Relaxed structures: IrAsTe

The outermost plane of Te on both faces of a (010) film of IrAsTe was replaced by S or Se. The film has 24 atoms in its cell. They relaxed, at the in-plane lattice that an earlier step gave it.

A (010) film of IrAsTe, about 12 Å thick, relaxed in PBEsol:
24
Lattice="6.1659 0 0 0 6.1661 0 0 0 23.6792" pbc="T T F"
Te 0.804 0.761 6.45
Te 3.887 2.322 6.45
Ir 0.007 3.103 7.434
Ir 3.09 6.146 7.434
As 2.302 3.866 7.967
As 5.385 5.383 7.967
As 2.214 0.798 9.487
As 5.297 2.285 9.487
Ir 6.137 0.067 10.189
Ir 3.054 3.016 10.189
Te 0.672 3.817 10.998
Te 3.755 5.432 10.998
Te 0.672 0.734 12.681
Te 3.755 2.349 12.681
Ir 6.137 3.151 13.49
Ir 3.054 6.099 13.49
As 2.214 3.881 14.192
As 5.297 5.368 14.192
As 2.302 0.783 15.713
As 5.385 2.3 15.713
Ir 0.007 0.02 16.245
Ir 3.09 3.063 16.245
Te 0.804 3.844 17.229
Te 3.887 5.405 17.229

A (010) film of IrAsTe, about 12 Å thick, relaxed in r2SCAN:
24
Lattice="6.1659 0 0 0 6.1661 0 0 0 23.6792" pbc="T T F"
Te 0.771 0.725 6.374
Te 3.854 2.358 6.374
Ir 6.153 3.105 7.385
Ir 3.07 6.144 7.385
As 2.299 3.851 7.938
As 5.382 5.398 7.938
As 2.242 0.784 9.463
As 5.325 2.299 9.463
Ir 6.152 0.068 10.171
Ir 3.069 3.015 10.171
Te 0.685 3.812 10.99
Te 3.768 5.437 10.99
Te 0.685 0.729 12.689
Te 3.768 2.354 12.689
Ir 6.152 3.151 13.509
Ir 3.069 6.098 13.509
As 2.242 3.867 14.217
As 5.325 5.383 14.217
As 2.299 0.768 15.741
As 5.382 2.315 15.741
Ir 6.153 0.022 16.294
Ir 3.07 3.061 16.294
Te 0.771 3.808 17.305
Te 3.854 5.441 17.305

A (010) film of IrAsTe, about 12 Å thick, with S for the outermost Te, relaxed in PBEsol:
24
Lattice="6.1659 0 0 0 6.1661 0 0 0 23.7816" pbc="T T F"
S 0.829 0.831 6.871
S 3.912 2.252 6.871
Ir 3.056 0.111 7.493
Ir 6.139 2.972 7.493
As 2.349 3.826 7.948
As 5.432 5.423 7.948
As 2.203 0.813 9.583
As 5.286 2.27 9.583
Ir 6.119 0.05 10.243
Ir 3.036 3.033 10.243
Te 0.664 3.814 11.04
Te 3.747 5.435 11.04
Te 0.664 0.731 12.742
Te 3.747 2.352 12.742
Ir 6.119 3.133 13.539
Ir 3.036 6.116 13.539
As 2.203 3.896 14.198
As 5.286 5.353 14.198
As 2.349 0.743 15.833
As 5.432 2.34 15.833
Ir 3.056 3.194 16.289
Ir 6.139 6.056 16.289
S 0.829 3.914 16.911
S 3.912 5.335 16.911

A (010) film of IrAsTe, about 12 Å thick, with S for the outermost Te, relaxed in r2SCAN:
24
Lattice="6.1659 0 0 0 6.1661 0 0 0 23.7816" pbc="T T F"
S 0.788 0.799 6.799
S 3.871 2.284 6.799
Ir 3.04 0.095 7.447
Ir 6.123 2.988 7.447
As 2.347 3.809 7.918
As 5.43 5.441 7.918
As 2.232 0.797 9.556
As 5.315 2.286 9.556
Ir 6.136 0.054 10.224
Ir 3.053 3.029 10.224
Te 0.677 3.81 11.031
Te 3.76 5.439 11.031
Te 0.677 0.727 12.75
Te 3.76 2.356 12.75
Ir 6.136 3.137 13.558
Ir 3.053 6.113 13.558
As 2.232 3.88 14.226
As 5.315 5.369 14.226
As 2.347 0.726 15.863
As 5.43 2.357 15.863
Ir 3.04 3.178 16.335
Ir 6.123 6.071 16.335
S 0.788 3.882 16.983
S 3.871 5.367 16.983

A (010) film of IrAsTe, about 12 Å thick, with Se for the outermost Te, relaxed in PBEsol:
24
Lattice="6.1659 0 0 0 6.1661 0 0 0 23.7816" pbc="T T F"
Se 0.822 0.803 6.726
Se 3.905 2.28 6.726
Ir 3.075 0.038 7.496
Ir 6.158 3.045 7.496
As 2.327 3.85 7.977
As 5.41 5.4 7.977
As 2.206 0.806 9.564
As 5.289 2.277 9.564
Ir 6.124 0.057 10.24
Ir 3.041 3.027 10.24
Te 0.665 3.815 11.044
Te 3.748 5.434 11.044
Te 0.665 0.732 12.738
Te 3.748 2.351 12.738
Ir 6.124 3.14 13.541
Ir 3.041 6.11 13.541
As 2.206 3.889 14.218
As 5.289 5.36 14.218
As 2.327 0.766 15.804
As 5.41 2.317 15.804
Ir 3.075 3.121 16.285
Ir 6.158 6.128 16.285
Se 0.822 3.886 17.055
Se 3.905 5.363 17.055

A (010) film of IrAsTe, about 12 Å thick, with Se for the outermost Te, relaxed in r2SCAN:
24
Lattice="6.1659 0 0 0 6.1661 0 0 0 23.7816" pbc="T T F"
Se 0.785 0.771 6.653
Se 3.868 2.312 6.653
Ir 3.057 0.03 7.448
Ir 6.14 3.053 7.448
As 2.325 3.833 7.948
As 5.408 5.416 7.948
As 2.235 0.791 9.537
As 5.318 2.293 9.537
Ir 6.14 0.059 10.221
Ir 3.057 3.024 10.221
Te 0.678 3.811 11.036
Te 3.761 5.439 11.036
Te 0.678 0.727 12.746
Te 3.761 2.356 12.746
Ir 6.14 3.142 13.561
Ir 3.057 6.107 13.561
As 2.235 3.874 14.244
As 5.318 5.376 14.244
As 2.325 0.75 15.833
As 5.408 2.333 15.833
Ir 3.057 3.113 16.334
Ir 6.14 6.136 16.334
Se 0.785 3.854 17.129
Se 3.868 5.395 17.129
